Relaxed structures: In6S7

A uniaxial stress strained In6S7 along [010]. Positive strain is tensile. The atoms and the rest of the lattice relaxed, so that the only stress is the imposed one.

In6S7 (P21/m), -1.6% uniaxial strain along [010], relaxed in r2SCAN (VASP):
{"group": "P2_1/m", "cell": {"a": 9.196, "b": 3.846, "c": 17.48, "beta": 101.8}, "sites": [["In", "2e", 0.025, 0.75, 0.1033], ["In", "2e", 0.0679, 0.75, 0.6228], ["In", "2e", 0.1837, 0.25, 0.3122], ["In", "2e", 0.327, 0.75, 0.9684], ["In", "2e", 0.3558, 0.25, 0.5472], ["In", "2e", 0.4694, 0.75, 0.7756], ["S", "2e", 0.1166, 0.75, 0.8485], ["S", "2e", 0.166, 0.75, 0.497], ["S", "2e", 0.1686, 0.25, 0.0323], ["S", "2e", 0.2399, 0.75, 0.2276], ["S", "2e", 0.2468, 0.25, 0.6755], ["S", "2e", 0.4416, 0.25, 0.4102], ["S", "2e", 0.4649, 0.25, 0.9107]]}

In6S7 (P21/m), -1.6% uniaxial strain along [010], relaxed in PBEsol (VASP):
{"group": "P2_1/m", "cell": {"a": 9.097, "b": 3.816, "c": 17.142, "beta": 101.67}, "sites": [["In", "2e", 0.0241, 0.75, 0.1048], ["In", "2e", 0.0576, 0.75, 0.6186], ["In", "2e", 0.1863, 0.25, 0.3083], ["In", "2e", 0.3262, 0.75, 0.9673], ["In", "2e", 0.3539, 0.25, 0.5462], ["In", "2e", 0.4591, 0.75, 0.7716], ["S", "2e", 0.1156, 0.75, 0.843], ["S", "2e", 0.1614, 0.75, 0.4915], ["S", "2e", 0.1686, 0.25, 0.0309], ["S", "2e", 0.2395, 0.25, 0.6744], ["S", "2e", 0.2516, 0.75, 0.2238], ["S", "2e", 0.4456, 0.25, 0.4088], ["S", "2e", 0.4653, 0.25, 0.9083]]}

In6S7 (P21/m), -0.8% uniaxial strain along [010], relaxed in r2SCAN (VASP):
{"group": "P2_1/m", "cell": {"a": 9.185, "b": 3.877, "c": 17.426, "beta": 101.89}, "sites": [["In", "2e", 0.0242, 0.75, 0.1034], ["In", "2e", 0.0702, 0.75, 0.6236], ["In", "2e", 0.183, 0.25, 0.3124], ["In", "2e", 0.3271, 0.75, 0.9686], ["In", "2e", 0.3558, 0.25, 0.5471], ["In", "2e", 0.4716, 0.75, 0.7763], ["S", "2e", 0.1167, 0.75, 0.8485], ["S", "2e", 0.1667, 0.75, 0.4971], ["S", "2e", 0.1687, 0.25, 0.0326], ["S", "2e", 0.2386, 0.75, 0.2281], ["S", "2e", 0.2483, 0.25, 0.676], ["S", "2e", 0.4416, 0.25, 0.4101], ["S", "2e", 0.4641, 0.25, 0.9106]]}

In6S7 (P21/m), -0.8% uniaxial strain along [010], relaxed in PBEsol (VASP):
{"group": "P2_1/m", "cell": {"a": 9.08, "b": 3.847, "c": 17.103, "beta": 101.7}, "sites": [["In", "2e", 0.0235, 0.75, 0.1049], ["In", "2e", 0.059, 0.75, 0.6191], ["In", "2e", 0.1863, 0.25, 0.3084], ["In", "2e", 0.3263, 0.75, 0.9677], ["In", "2e", 0.3537, 0.25, 0.5461], ["In", "2e", 0.4596, 0.75, 0.7721], ["S", "2e", 0.1158, 0.75, 0.8432], ["S", "2e", 0.1618, 0.75, 0.4916], ["S", "2e", 0.1686, 0.25, 0.0311], ["S", "2e", 0.2401, 0.25, 0.6746], ["S", "2e", 0.2508, 0.75, 0.2243], ["S", "2e", 0.446, 0.25, 0.4088], ["S", "2e", 0.4645, 0.25, 0.9083]]}

In6S7 (P21/m), +0.8% uniaxial strain along [010], relaxed in r2SCAN (VASP):
{"group": "P2_1/m", "cell": {"a": 9.158, "b": 3.94, "c": 17.317, "beta": 102.0}, "sites": [["In", "2e", 0.0223, 0.75, 0.1037], ["In", "2e", 0.0726, 0.75, 0.6243], ["In", "2e", 0.1824, 0.25, 0.3126], ["In", "2e", 0.3272, 0.75, 0.9693], ["In", "2e", 0.3554, 0.25, 0.5467], ["In", "2e", 0.473, 0.75, 0.7772], ["S", "2e", 0.1171, 0.75, 0.8483], ["S", "2e", 0.1676, 0.75, 0.4969], ["S", "2e", 0.1685, 0.25, 0.0327], ["S", "2e", 0.2371, 0.75, 0.2288], ["S", "2e", 0.2494, 0.25, 0.6763], ["S", "2e", 0.442, 0.25, 0.41], ["S", "2e", 0.4625, 0.25, 0.9104]]}

In6S7 (P21/m), +0.8% uniaxial strain along [010], relaxed in PBEsol (VASP):
{"group": "P2_1/m", "cell": {"a": 9.046, "b": 3.909, "c": 16.998, "beta": 101.72}, "sites": [["In", "2e", 0.0218, 0.75, 0.1054], ["In", "2e", 0.0614, 0.75, 0.62], ["In", "2e", 0.1865, 0.25, 0.3087], ["In", "2e", 0.3262, 0.75, 0.9687], ["In", "2e", 0.3533, 0.25, 0.5459], ["In", "2e", 0.4597, 0.75, 0.773], ["S", "2e", 0.1165, 0.75, 0.8431], ["S", "2e", 0.1629, 0.75, 0.4916], ["S", "2e", 0.1684, 0.25, 0.0315], ["S", "2e", 0.241, 0.25, 0.6752], ["S", "2e", 0.2495, 0.75, 0.2251], ["S", "2e", 0.4468, 0.25, 0.4087], ["S", "2e", 0.4624, 0.25, 0.9081]]}

In6S7 (P21/m), +1.6% uniaxial strain along [010], relaxed in r2SCAN (VASP):
{"group": "P2_1/m", "cell": {"a": 9.142, "b": 3.971, "c": 17.265, "beta": 102.04}, "sites": [["In", "2e", 0.0213, 0.75, 0.1039], ["In", "2e", 0.0733, 0.75, 0.6244], ["In", "2e", 0.1823, 0.25, 0.3125], ["In", "2e", 0.3271, 0.75, 0.9697], ["In", "2e", 0.3551, 0.25, 0.5465], ["In", "2e", 0.4731, 0.75, 0.7776], ["S", "2e", 0.1174, 0.75, 0.8482], ["S", "2e", 0.1678, 0.75, 0.4966], ["S", "2e", 0.1685, 0.25, 0.0327], ["S", "2e", 0.2365, 0.75, 0.229], ["S", "2e", 0.2495, 0.25, 0.6763], ["S", "2e", 0.4422, 0.25, 0.4099], ["S", "2e", 0.4617, 0.25, 0.9103]]}

In6S7 (P21/m), +1.6% uniaxial strain along [010], relaxed in PBEsol (VASP):
{"group": "P2_1/m", "cell": {"a": 9.031, "b": 3.94, "c": 16.945, "beta": 101.75}, "sites": [["In", "2e", 0.0208, 0.75, 0.1056], ["In", "2e", 0.0628, 0.75, 0.6205], ["In", "2e", 0.1865, 0.25, 0.3089], ["In", "2e", 0.3262, 0.75, 0.9692], ["In", "2e", 0.3531, 0.25, 0.5457], ["In", "2e", 0.4601, 0.75, 0.7736], ["S", "2e", 0.117, 0.75, 0.8431], ["S", "2e", 0.1634, 0.75, 0.4916], ["S", "2e", 0.1683, 0.25, 0.0317], ["S", "2e", 0.2416, 0.25, 0.6755], ["S", "2e", 0.2486, 0.75, 0.2255], ["S", "2e", 0.4472, 0.25, 0.4086], ["S", "2e", 0.4614, 0.25, 0.9081]]}

In6S7 (P21/m), +1.6% uniaxial strain along [010], other dimensions held, relaxed in r2SCAN (VASP):
{"group": "P2_1/m", "cell": {"a": 9.166, "b": 3.971, "c": 17.378, "beta": 101.96}, "sites": [["In", "2e", 0.0218, 0.75, 0.1035], ["In", "2e", 0.0725, 0.75, 0.624], ["In", "2e", 0.1829, 0.25, 0.3126], ["In", "2e", 0.3273, 0.75, 0.9697], ["In", "2e", 0.355, 0.25, 0.5464], ["In", "2e", 0.4708, 0.75, 0.7775], ["S", "2e", 0.1175, 0.75, 0.8493], ["S", "2e", 0.1681, 0.75, 0.4972], ["S", "2e", 0.1681, 0.25, 0.0326], ["S", "2e", 0.2355, 0.75, 0.2291], ["S", "2e", 0.2488, 0.25, 0.6754], ["S", "2e", 0.442, 0.25, 0.4103], ["S", "2e", 0.4621, 0.25, 0.9109]]}

In6S7 (P21/m), +1.6% uniaxial strain along [010], other dimensions held, relaxed in PBEsol (VASP):
{"group": "P2_1/m", "cell": {"a": 9.063, "b": 3.94, "c": 17.05, "beta": 101.7}, "sites": [["In", "2e", 0.0215, 0.75, 0.105], ["In", "2e", 0.0634, 0.75, 0.6207], ["In", "2e", 0.1865, 0.25, 0.3094], ["In", "2e", 0.3264, 0.75, 0.9689], ["In", "2e", 0.3532, 0.25, 0.5457], ["In", "2e", 0.4607, 0.75, 0.7738], ["S", "2e", 0.1167, 0.75, 0.8443], ["S", "2e", 0.1639, 0.75, 0.4925], ["S", "2e", 0.1681, 0.25, 0.0315], ["S", "2e", 0.242, 0.25, 0.6751], ["S", "2e", 0.2469, 0.75, 0.2259], ["S", "2e", 0.4465, 0.25, 0.409], ["S", "2e", 0.4622, 0.25, 0.9087]]}
